Relaxed structures: Pb6Se5Te

In Pb6Se5Te, one Se atom in 20 (site 2 of 3) was replaced by S, As or Br. All runs used one cell of 48 atoms, in which the atoms and the lattice relaxed.

Pb6Se5Te (Pmmm), relaxed in r2SCAN:
{"group": "Pmmm", "cell": {"a": 4.404, "b": 6.262, "c": 13.235}, "sites": [["Pb", "1a", 0, 0, 0], ["Pb", "1h", 0.5, 0.5, 0.5], ["Pb", "2q", 0, 0, 0.334], ["Pb", "2t", 0.5, 0.5, 0.1774], ["Se", "1d", 0.5, 0, 0.5], ["Se", "2r", 0, 0.5, 0.3379], ["Se", "2s", 0.5, 0, 0.1683], ["Te", "1e", 0, 0.5, 0]]}

Pb6Se5Te (Pmmm), relaxed in PBEsol:
{"group": "Pmmm", "cell": {"a": 4.35, "b": 6.184, "c": 13.071}, "sites": [["Pb", "1a", 0, 0, 0], ["Pb", "1h", 0.5, 0.5, 0.5], ["Pb", "2q", 0, 0, 0.3339], ["Pb", "2t", 0.5, 0.5, 0.1774], ["Se", "1d", 0.5, 0, 0.5], ["Se", "2r", 0, 0.5, 0.338], ["Se", "2s", 0.5, 0, 0.1678], ["Te", "1e", 0, 0.5, 0]]}

Pb6Se5Te (Pmmm), relaxed in HSE06:
{"group": "Pmmm", "cell": {"a": 4.401, "b": 6.244, "c": 13.219}, "sites": [["Pb", "1a", 0, 0, 0], ["Pb", "1h", 0.5, 0.5, 0.5], ["Pb", "2q", 0, 0, 0.334], ["Pb", "2t", 0.5, 0.5, 0.1773], ["Se", "1d", 0.5, 0, 0.5], ["Se", "2r", 0, 0.5, 0.3378], ["Se", "2s", 0.5, 0, 0.1683], ["Te", "1e", 0, 0.5, 0]]}

S substituting for Se (site 2 of 3) in Pb6Se5Te (Pmmm), 1 in 20, relaxed in r2SCAN:
{"group": "Fmmm", "cell": {"a": 12.508, "b": 17.598, "c": 26.427}, "sites": [["Pb", "8e", 0.25, 0.25, 0], ["Pb", "8g", 0.2455, 0, 0], ["Pb", "16j", 0.25, 0.25, 0.161], ["Pb", "16m", 0, 0.1228, 0.0815], ["Pb", "16m", 0, 0.1246, 0.4172], ["Pb", "16m", 0, 0.1258, 0.2496], ["Pb", "16n", 0.2497, 0, 0.3385], ["S", "4a", 0, 0, 0], ["Se", "4b", 0, 0, 0.5], ["Se", "8h", 0, 0.2494, 0], ["Se", "8i", 0, 0, 0.1661], ["Se", "8i", 0, 0, 0.3344], ["Se", "16m", 0, 0.2487, 0.1652], ["Se", "32p", 0.2498, 0.1248, 0.0809], ["Te", "16k", 0.25, 0.1252, 0.25]]}

S substituting for Se (site 2 of 3) in Pb6Se5Te (Pmmm), 1 in 20, relaxed in PBEsol:
{"group": "Fmmm", "cell": {"a": 12.355, "b": 17.38, "c": 26.113}, "sites": [["Pb", "8e", 0.25, 0.25, 0], ["Pb", "8g", 0.2459, 0, 0], ["Pb", "16j", 0.25, 0.25, 0.161], ["Pb", "16m", 0, 0.1224, 0.0816], ["Pb", "16m", 0, 0.1249, 0.4172], ["Pb", "16m", 0, 0.1258, 0.2502], ["Pb", "16n", 0.2498, 0, 0.3385], ["S", "4a", 0, 0, 0], ["Se", "4b", 0, 0, 0.5], ["Se", "8h", 0, 0.2497, 0], ["Se", "8i", 0, 0, 0.1663], ["Se", "8i", 0, 0, 0.3339], ["Se", "16m", 0, 0.2488, 0.1653], ["Se", "32p", 0.2499, 0.1248, 0.0809], ["Te", "16k", 0.25, 0.1252, 0.25]]}

S substituting for Se (site 2 of 3) in Pb6Se5Te (Pmmm), 1 in 20, relaxed in HSE06:
{"group": "Fmmm", "cell": {"a": 12.473, "b": 17.584, "c": 26.402}, "sites": [["Pb", "8e", 0.25, 0.25, 0], ["Pb", "8g", 0.2454, 0, 0], ["Pb", "16j", 0.25, 0.25, 0.1611], ["Pb", "16m", 0, 0.1228, 0.0815], ["Pb", "16m", 0, 0.1245, 0.4172], ["Pb", "16m", 0, 0.1258, 0.2496], ["Pb", "16n", 0.2497, 0, 0.3384], ["S", "4a", 0, 0, 0], ["Se", "4b", 0, 0, 0.5], ["Se", "8h", 0, 0.2495, 0], ["Se", "8i", 0, 0, 0.166], ["Se", "8i", 0, 0, 0.3344], ["Se", "16m", 0, 0.2488, 0.1652], ["Se", "32p", 0.2498, 0.1248, 0.081], ["Te", "16k", 0.25, 0.1252, 0.25]]}

As substituting for Se (site 2 of 3) in Pb6Se5Te (Pmmm), 1 in 20, relaxed in r2SCAN:
{"group": "Fmmm", "cell": {"a": 12.482, "b": 17.58, "c": 26.416}, "sites": [["As", "4a", 0, 0, 0], ["Pb", "8e", 0.25, 0.25, 0], ["Pb", "8g", 0.2421, 0, 0], ["Pb", "16j", 0.25, 0.25, 0.1606], ["Pb", "16m", 0, 0.1199, 0.0803], ["Pb", "16m", 0, 0.1241, 0.4177], ["Pb", "16m", 0, 0.1276, 0.2506], ["Pb", "16n", 0.2497, 0, 0.1614], ["Se", "4b", 0, 0, 0.5], ["Se", "8h", 0, 0.2491, 0.5], ["Se", "8i", 0, 0, 0.1652], ["Se", "8i", 0, 0, 0.3338], ["Se", "16m", 0, 0.2483, 0.3331], ["Se", "32p", 0.2496, 0.125, 0.419], ["Te", "16k", 0.25, 0.125, 0.25]]}

As substituting for Se (site 2 of 3) in Pb6Se5Te (Pmmm), 1 in 20, relaxed in PBEsol:
{"group": "Fmmm", "cell": {"a": 12.329, "b": 17.352, "c": 26.089}, "sites": [["As", "4a", 0, 0, 0], ["Pb", "8e", 0.25, 0.25, 0], ["Pb", "8g", 0.2427, 0, 0], ["Pb", "16j", 0.25, 0.25, 0.1607], ["Pb", "16m", 0, 0.1207, 0.0806], ["Pb", "16m", 0, 0.1242, 0.4174], ["Pb", "16m", 0, 0.127, 0.2502], ["Pb", "16n", 0.2497, 0, 0.1614], ["Se", "4b", 0, 0, 0.5], ["Se", "8h", 0, 0.2494, 0.5], ["Se", "8i", 0, 0, 0.1663], ["Se", "8i", 0, 0, 0.3334], ["Se", "16m", 0, 0.249, 0.3336], ["Se", "32p", 0.2495, 0.1251, 0.419], ["Te", "16k", 0.25, 0.125, 0.25]]}

As substituting for Se (site 2 of 3) in Pb6Se5Te (Pmmm), 1 in 20, relaxed in HSE06:
{"group": "Fmmm", "cell": {"a": 12.441, "b": 17.592, "c": 26.396}, "sites": [["As", "4a", 0, 0, 0], ["Pb", "8e", 0.25, 0.25, 0], ["Pb", "8g", 0.2428, 0, 0], ["Pb", "16j", 0.25, 0.25, 0.1605], ["Pb", "16m", 0, 0.1197, 0.0804], ["Pb", "16m", 0, 0.1241, 0.4178], ["Pb", "16m", 0, 0.1277, 0.2507], ["Pb", "16n", 0.2498, 0, 0.1611], ["Se", "4b", 0, 0, 0.5], ["Se", "8h", 0, 0.2491, 0.5], ["Se", "8i", 0, 0, 0.1649], ["Se", "8i", 0, 0, 0.3338], ["Se", "16m", 0, 0.2482, 0.3328], ["Se", "32p", 0.2496, 0.125, 0.4189], ["Te", "16k", 0.25, 0.1252, 0.25]]}

Br substituting for Se (site 2 of 3) in Pb6Se5Te (Pmmm), 1 in 20, relaxed in r2SCAN:
{"group": "Fmmm", "cell": {"a": 12.549, "b": 17.68, "c": 26.511}, "sites": [["Br", "4a", 0, 0, 0], ["Pb", "8e", 0.25, 0.25, 0], ["Pb", "8g", 0.2378, 0, 0.5], ["Pb", "16j", 0.25, 0.25, 0.1618], ["Pb", "16m", 0, 0.12, 0.2495], ["Pb", "16m", 0, 0.1265, 0.4162], ["Pb", "16m", 0, 0.1331, 0.0868], ["Pb", "16n", 0.2499, 0, 0.3393], ["Se", "4b", 0, 0, 0.5], ["Se", "8h", 0, 0.25, 0], ["Se", "8i", 0, 0, 0.1665], ["Se", "8i", 0, 0, 0.3339], ["Se", "16m", 0, 0.2497, 0.1656], ["Se", "32p", 0.25, 0.1249, 0.419], ["Te", "16k", 0.25, 0.1251, 0.25]]}

Br substituting for Se (site 2 of 3) in Pb6Se5Te (Pmmm), 1 in 20, relaxed in PBEsol:
{"group": "Fmmm", "cell": {"a": 12.388, "b": 17.442, "c": 26.175}, "sites": [["Br", "4a", 0, 0, 0], ["Pb", "8e", 0.25, 0.25, 0], ["Pb", "8g", 0.2392, 0, 0.5], ["Pb", "16j", 0.25, 0.25, 0.1616], ["Pb", "16m", 0, 0.1211, 0.2496], ["Pb", "16m", 0, 0.1262, 0.4163], ["Pb", "16m", 0, 0.1323, 0.0869], ["Pb", "16n", 0.2498, 0, 0.3391], ["Se", "4b", 0, 0, 0.5], ["Se", "8h", 0, 0.2499, 0], ["Se", "8i", 0, 0, 0.1658], ["Se", "8i", 0, 0, 0.3341], ["Se", "16m", 0, 0.2498, 0.3333], ["Se", "32p", 0.2498, 0.1249, 0.0809], ["Te", "16k", 0.25, 0.125, 0.25]]}

Br substituting for Se (site 2 of 3) in Pb6Se5Te (Pmmm), 1 in 20, relaxed in HSE06:
{"group": "Fmmm", "cell": {"a": 12.516, "b": 17.656, "c": 26.508}, "sites": [["Br", "4a", 0, 0, 0], ["Pb", "8e", 0.25, 0.25, 0], ["Pb", "8g", 0.238, 0, 0.5], ["Pb", "16j", 0.25, 0.25, 0.162], ["Pb", "16m", 0, 0.12, 0.2494], ["Pb", "16m", 0, 0.1266, 0.4161], ["Pb", "16m", 0, 0.1332, 0.0869], ["Pb", "16n", 0.2499, 0, 0.3392], ["Se", "4b", 0, 0, 0.5], ["Se", "8h", 0, 0.25, 0.5], ["Se", "8i", 0, 0, 0.1665], ["Se", "8i", 0, 0, 0.3339], ["Se", "16m", 0, 0.2496, 0.1654], ["Se", "32p", 0.2499, 0.125, 0.4189], ["Te", "16k", 0.25, 0.125, 0.25]]}
